Computed properties of Y2Sn3Si2 (C2/m)

This crystal was modelled from Y2Al3Si2 (C2/m) by replacing Al by Sn.

How was it computed?
The geometry is from r2SCAN (our DFT code, 500 eV cutoff) under symmetry constraints. Values from the hybrid HSE06 (our DFT code) and PBEsol (our DFT code) follow a separate relaxation.

Computing times, on virtual CPUs of a shared AMD EPYC server
Method | k-points | One run
r2SCAN (our DFT code) | 11×11×6 | 2.1 min on 1 CPU
PBEsol (our DFT code) | 11×11×6 | 70 s on 1 CPU
r2SCAN+rVV10 (our DFT code) | 11×11×6 | 75 s on 1 CPU
mBEEF (VASP) | 11×11×6 | not given
HSE06 (our DFT code) | 9×9×5 | 1.9 min on 8 CPUs
One run is the wall time to compute the 7-atom cell from scratch, at fixed geometry with those k-points, plus any analysis of its bands, orbitals and charges, which differs between methods.

HSE06 tends to make a metal's bands too wide and its moments too large, so a GGA is often nearer to measurement. The density of states is a broadened average over interpolated bands, and can be 20% or more from the value at the Fermi level itself.

Where are the atoms?
The crystal is monoclinic (C2/m). Its primitive cell in POSCAR format:
Y2Sn3Si2
1.0
-2.0352 -0.7455 5.4174
2.0352 -0.7455 5.4174
0 7.3925 0.4176
Sn Si Y
3 2 2
Direct
0 0 0
0.3171 0.3171 0.162
0.6829 0.6829 0.838
0.0843 0.0843 0.61
0.9157 0.9157 0.39
0.3731 0.3731 0.6692
0.6269 0.6269 0.3308

What does the calculation predict?
Formation energy (eV/atom): r2SCAN gives −0.401, HSE06 gives −0.418, PBEsol gives −0.492
Volume per atom (Å³): r2SCAN gives 23.47, HSE06 gives 23.39, PBEsol gives 22.71
Bulk modulus (GPa): r2SCAN gives 62, HSE06 gives 61, PBEsol gives 68
Density of states at E_F (states/eV per atom): r2SCAN gives 0.43, HSE06 gives 0.40, PBEsol gives 0.46
Shear modulus (GPa): r2SCAN gives 22, HSE06 gives 22, PBEsol gives 26
Debye temperature from elasticity (K): r2SCAN gives 224, HSE06 gives 225, PBEsol gives 242

It has no band gap in r2SCAN, and the states at the Fermi level are mainly Y d and Sn p. It has none in HSE06 either.

What is known of its stability?
At 0 K, PBEsol finds no imaginary vibration at the zone centre.